Relaxed structures: Zr2TiPd2Ni2As4

One point defect at a time was put into Zr2TiPd2Ni2As4: As-on-Ni antisite (site 1 of 2); Ni-on-Zr antisite (11-fold site); Ni interstitial. The perfect cell has 33 atoms. Its lattice was held, and the atoms relaxed.

A neutral As-on-Ni antisite (site 1 of 2) in Zr2TiPd2Ni2As4 (P1), 33-atom cell, relaxed in r2SCAN:
33
Lattice="6.4571 -3.8354 -0.0123 0.0881 -3.8354 -7.3727 6.4571 7.6707 -0.0123" pbc="T T T"
Zr 0.198 -3.836 -7.352
Zr 6.592 0.009 -7.367
As 4.699 -1.905 -7.053
As 4.666 -5.807 -7.025
As 11.178 -1.889 -7
Pd 8.573 -1.876 -6.487
Pd 2.157 -1.946 -6.436
Pd 8.602 1.904 -6.314
Pd 4.01 -3.839 -5.566
Pd 4.085 0.016 -5.474
Pd 10.507 -0.023 -5.406
As 8.007 -3.823 -5.063
As 7.963 -0.036 -4.864
As 7.901 3.871 -4.879
Zr 6.055 -5.716 -4.564
Zr 6.06 -1.932 -4.575
Zr 6.107 1.903 -4.497
As 4.05 -3.8 -3.191
As 4.584 0.02 -3.038
As 4.627 3.83 -2.993
Ni 7.06 -0.093 -2.662
As 6.419 -3.814 -2.615
Ni 7.081 3.896 -2.649
Ni 5.237 -1.927 -1.908
Ni 5.51 1.911 -1.87
Ni 11.81 1.92 -1.878
As 7.907 1.908 -1.623
As 8.162 -1.812 -1.545
As 8.043 5.662 -1.419
Ti 3.212 -0.02 -0.962
Ti 9.7 0.113 -0.921
Ti 9.672 3.751 -0.911
Zr 6.463 -0.042 -0.06

A neutral As-on-Ni antisite (site 1 of 2) in Zr2TiPd2Ni2As4 (P1), 33-atom cell, relaxed in PBEsol:
33
Lattice="6.3816 -3.8082 -0.0122 0.087 -3.8082 -7.3307 6.3816 7.6164 -0.0121" pbc="T T T"
Zr 0.199 -3.801 -7.319
Zr 6.516 0.01 -7.318
As 4.604 -5.769 -6.995
As 4.624 -1.878 -7.015
As 11.041 -1.881 -6.973
Pd 8.466 -1.875 -6.439
Pd 2.132 -1.896 -6.346
Pd 8.509 1.881 -6.289
Pd 3.955 -3.808 -5.551
Pd 4.036 0.034 -5.447
Pd 10.383 -0.038 -5.398
As 7.942 -3.771 -4.94
As 7.835 3.837 -4.86
As 7.894 -0.04 -4.827
Zr 5.965 -5.69 -4.563
Zr 5.97 -1.909 -4.568
Zr 6.038 1.886 -4.485
As 4.009 -3.799 -3.181
As 4.52 0.014 -3.022
As 4.553 3.799 -2.993
As 6.412 -3.802 -2.664
Ni 6.992 -0.078 -2.643
Ni 7.002 3.869 -2.648
Ni 5.224 -1.919 -1.889
Ni 5.418 1.897 -1.857
Ni 11.665 1.912 -1.878
As 7.813 1.897 -1.618
As 7.994 -1.825 -1.485
As 7.944 5.636 -1.427
Ti 3.172 -0.011 -0.943
Ti 9.577 0.101 -0.913
Ti 9.569 3.721 -0.911
Zr 6.388 -0.032 -0.02

A neutral As-on-Ni antisite (site 1 of 2) in Zr2TiPd2Ni2As4 (P1), 33-atom cell, relaxed in r2SCAN+rVV10:
33
Lattice="6.4288 -3.8231 -0.0129 0.0885 -3.8231 -7.3521 6.4288 7.6461 -0.0129" pbc="T T T"
Zr 0.2 -3.822 -7.331
Zr 6.567 0.009 -7.346
As 4.645 -5.79 -7.009
As 4.677 -1.896 -7.036
As 11.13 -1.884 -6.985
Pd 8.534 -1.875 -6.464
Pd 2.149 -1.929 -6.412
Pd 8.567 1.895 -6.303
Pd 3.99 -3.825 -5.555
Pd 4.068 0.021 -5.461
Pd 10.46 -0.027 -5.395
As 7.984 -3.809 -5.015
As 7.876 3.858 -4.866
As 7.937 -0.036 -4.844
Zr 6.023 -5.7 -4.555
Zr 6.029 -1.923 -4.566
Zr 6.081 1.897 -4.486
As 4.027 -3.792 -3.185
As 4.557 0.02 -3.032
As 4.599 3.815 -2.988
Ni 7.032 -0.092 -2.652
As 6.397 -3.803 -2.617
Ni 7.051 3.883 -2.646
Ni 5.221 -1.919 -1.901
Ni 5.481 1.904 -1.865
Ni 11.757 1.914 -1.877
As 7.875 1.902 -1.624
As 8.122 -1.813 -1.543
As 8.01 5.649 -1.43
Ti 3.196 -0.02 -0.96
Ti 9.654 0.113 -0.919
Ti 9.631 3.736 -0.909
Zr 6.437 -0.041 -0.049

A neutral Ni-on-Zr antisite (11-fold site) in Zr2TiPd2Ni2As4 (P1), 33-atom cell, relaxed in r2SCAN:
33
Lattice="6.4571 -3.8354 -0.0123 0.0881 -3.8354 -7.3727 6.4571 7.6707 -0.0123" pbc="T T T"
Zr 6.539 -0.033 -7.354
Zr 6.515 -3.802 -7.348
Zr 6.528 3.83 -7.349
As 4.608 -5.746 -7.011
As 4.578 -1.908 -7.024
As 11.093 -1.935 -7.02
Pd 8.576 -1.927 -6.471
Pd 2.031 -1.881 -6.398
Pd 8.509 1.889 -6.387
Pd 4.038 -3.798 -5.401
Pd 4.001 -0.013 -5.398
Pd 10.438 -0.01 -5.431
Ni 6.165 -1.907 -5.145
As 7.873 -3.715 -4.852
As 7.869 -0.13 -4.86
As 7.966 3.844 -4.87
Zr 6.048 -5.741 -4.517
Zr 6.063 1.903 -4.508
As 4.662 -3.812 -3.002
As 4.645 -0.03 -3.005
As 4.611 3.835 -2.999
Ni 7.05 -3.857 -2.66
Ni 7.045 0.006 -2.665
Ni 7.072 3.848 -2.653
Ni 5.424 -1.913 -1.85
Ni 5.462 1.912 -1.856
Ni 11.909 1.914 -1.856
As 7.861 -1.919 -1.57
As 7.923 1.909 -1.624
As 7.9 5.764 -1.561
Ti 3.175 0.006 -0.96
Ti 9.619 -0.032 -0.968
Ti 9.647 3.863 -0.98

A neutral Ni-on-Zr antisite (11-fold site) in Zr2TiPd2Ni2As4 (P1), 33-atom cell, relaxed in PBEsol:
33
Lattice="6.3816 -3.8082 -0.0122 0.087 -3.8082 -7.3307 6.3816 7.6164 -0.0121" pbc="T T T"
Zr 6.445 -3.779 -7.297
Zr 6.463 -0.028 -7.306
Zr 6.457 3.804 -7.298
As 4.556 -5.709 -6.978
As 4.537 -1.894 -6.964
As 10.96 -1.916 -6.978
Pd 2.029 -1.877 -6.356
Pd 8.468 -1.91 -6.424
Pd 8.423 1.878 -6.344
Pd 3.993 -3.783 -5.394
Pd 3.954 -0.001 -5.39
Pd 10.316 -0.011 -5.417
Ni 6.087 -1.887 -5.051
As 7.805 -3.698 -4.818
As 7.8 -0.121 -4.822
As 7.899 3.816 -4.832
Zr 5.983 -5.709 -4.507
Zr 5.997 1.897 -4.495
As 4.586 -3.782 -3.012
As 4.567 -0.03 -3.013
As 4.532 3.808 -2.998
Ni 6.967 -3.827 -2.652
Ni 6.96 0.003 -2.655
Ni 6.983 3.819 -2.639
Ni 5.352 -1.901 -1.852
Ni 5.373 1.895 -1.843
Ni 11.746 1.905 -1.848
As 7.773 -1.907 -1.557
As 7.831 1.894 -1.613
As 7.807 5.725 -1.551
Ti 9.509 -0.03 -0.953
Ti 9.534 3.835 -0.967
Ti 3.139 0.001 -0.944

A neutral Ni-on-Zr antisite (11-fold site) in Zr2TiPd2Ni2As4 (P1), 33-atom cell, relaxed in r2SCAN+rVV10:
33
Lattice="6.4288 -3.8231 -0.0129 0.0885 -3.8231 -7.3521 6.4288 7.6461 -0.0129" pbc="T T T"
Zr 6.491 -3.791 -7.325
Zr 6.514 -0.031 -7.331
Zr 6.503 3.819 -7.327
As 4.59 -5.728 -6.997
As 4.564 -1.901 -7.001
As 11.044 -1.928 -7.003
Pd 8.536 -1.921 -6.452
Pd 2.029 -1.878 -6.379
Pd 8.477 1.884 -6.368
Pd 4.02 -3.787 -5.392
Pd 3.982 -0.012 -5.387
Pd 10.39 -0.011 -5.419
Ni 6.132 -1.901 -5.106
As 7.847 -3.704 -4.833
As 7.841 -0.13 -4.839
As 7.94 3.831 -4.85
Zr 6.022 -5.724 -4.509
Zr 6.036 1.898 -4.5
As 4.635 -3.795 -3.003
As 4.617 -0.032 -3.003
As 4.581 3.823 -2.995
Ni 7.02 -3.844 -2.654
Ni 7.014 0.006 -2.657
Ni 7.038 3.835 -2.647
Ni 5.4 -1.907 -1.853
Ni 5.432 1.904 -1.851
Ni 11.851 1.911 -1.854
As 7.832 -1.913 -1.571
As 7.892 1.904 -1.626
As 7.869 5.745 -1.564
Ti 3.161 0.004 -0.956
Ti 9.577 -0.031 -0.965
Ti 9.604 3.85 -0.979

A neutral Ni interstitial in Zr2TiPd2Ni2As4 (P1), 33-atom cell, relaxed in r2SCAN:
34
Lattice="6.4571 -3.8354 -0.0123 0.0881 -3.8354 -7.3727 6.4571 7.6707 -0.0123" pbc="T T T"
As 4.626 -5.75 -7.072
As 4.631 -1.933 -7.047
As 11.085 -1.902 -7.031
Pd 2.079 -1.924 -6.459
Pd 8.551 -1.909 -6.467
Pd 8.501 1.918 -6.474
Pd 3.979 -0.007 -5.459
Pd 3.951 -3.875 -5.441
Pd 10.415 0.057 -5.439
As 7.919 -3.835 -4.932
As 7.913 -0.006 -4.932
As 7.903 3.842 -4.928
Zr 6.04 -1.917 -4.565
Zr 6.038 1.909 -4.554
Zr 6.03 -5.745 -4.542
Ni 9.668 1.918 -3.163
As 4.598 -3.792 -3.023
As 4.578 -0.009 -3.037
As 4.604 3.793 -3.008
Ni 7.05 -3.837 -2.705
Ni 7.056 -0.014 -2.722
Ni 7.042 3.85 -2.711
Ni 5.481 -1.9 -1.885
Ni 5.477 1.884 -1.879
Ni 11.915 1.927 -1.872
As 7.926 -1.921 -1.636
As 7.892 1.915 -1.622
As 7.91 5.757 -1.636
Ti 3.167 -0.009 -0.975
Ti 9.629 -0.003 -0.983
Ti 9.625 3.851 -0.993
Zr 6.441 -3.826 -0.042
Zr 6.456 -0.011 -0.041
Zr 6.441 3.835 -0.047

A neutral Ni interstitial in Zr2TiPd2Ni2As4 (P1), 33-atom cell, relaxed in PBEsol:
34
Lattice="6.3816 -3.8082 -0.0122 0.087 -3.8082 -7.3307 6.3816 7.6164 -0.0121" pbc="T T T"
As 4.571 -5.714 -7.035
As 4.575 -1.914 -7.004
As 10.952 -1.89 -6.996
Pd 2.065 -1.91 -6.407
Pd 8.459 -1.895 -6.401
Pd 8.422 1.903 -6.421
Pd 3.926 -3.841 -5.43
Pd 3.945 -0.004 -5.439
Pd 10.318 0.043 -5.429
As 7.858 -3.811 -4.884
As 7.864 -0.001 -4.877
As 7.854 3.814 -4.877
Zr 5.966 -5.708 -4.533
Zr 5.982 -1.902 -4.548
Zr 5.986 1.897 -4.535
Ni 9.452 1.903 -3.262
As 4.526 -3.765 -3.024
As 4.509 -0.009 -3.032
As 4.531 3.766 -3.008
Ni 6.968 -3.812 -2.684
Ni 6.979 -0.01 -2.696
Ni 6.963 3.822 -2.689
Ni 5.4 -1.888 -1.876
Ni 5.386 1.873 -1.867
Ni 11.73 1.913 -1.878
As 7.835 -1.907 -1.621
As 7.785 1.903 -1.583
As 7.816 5.715 -1.618
Ti 3.132 -0.008 -0.961
Ti 9.513 0.004 -0.975
Ti 9.509 3.815 -0.986
Zr 6.371 -3.805 -0.026
Zr 6.381 -0.012 -0.016
Zr 6.369 3.814 -0.023

A neutral Ni interstitial in Zr2TiPd2Ni2As4 (P1), 33-atom cell, relaxed in r2SCAN+rVV10:
34
Lattice="6.4288 -3.8231 -0.0129 0.0885 -3.8231 -7.3521 6.4288 7.6461 -0.0129" pbc="T T T"
As 4.607 -5.733 -7.055
As 4.611 -1.925 -7.028
As 11.036 -1.896 -7.017
Pd 8.47 1.912 -6.454
Pd 2.074 -1.918 -6.436
Pd 8.516 -1.902 -6.441
Pd 3.939 -3.861 -5.429
Pd 3.964 -0.006 -5.444
Pd 10.376 0.053 -5.428
As 7.895 -3.823 -4.908
As 7.892 -0.003 -4.907
As 7.882 3.828 -4.904
Zr 6.016 -1.91 -4.554
Zr 6.006 -5.728 -4.534
Zr 6.014 1.904 -4.544
Ni 9.593 1.909 -3.2
As 4.572 -3.779 -3.018
As 4.551 -0.009 -3.031
As 4.577 3.779 -3.002
Ni 7.02 -3.825 -2.695
Ni 7.028 -0.013 -2.711
Ni 7.011 3.837 -2.702
Ni 5.455 -1.893 -1.881
Ni 5.448 1.878 -1.875
Ni 11.85 1.921 -1.875
As 7.895 -1.914 -1.635
As 7.856 1.91 -1.613
As 7.877 5.738 -1.636
Ti 3.152 -0.009 -0.971
Ti 9.585 -0.002 -0.98
Ti 9.58 3.837 -0.991
Zr 6.415 -3.816 -0.038
Zr 6.43 -0.011 -0.033
Zr 6.415 3.826 -0.041
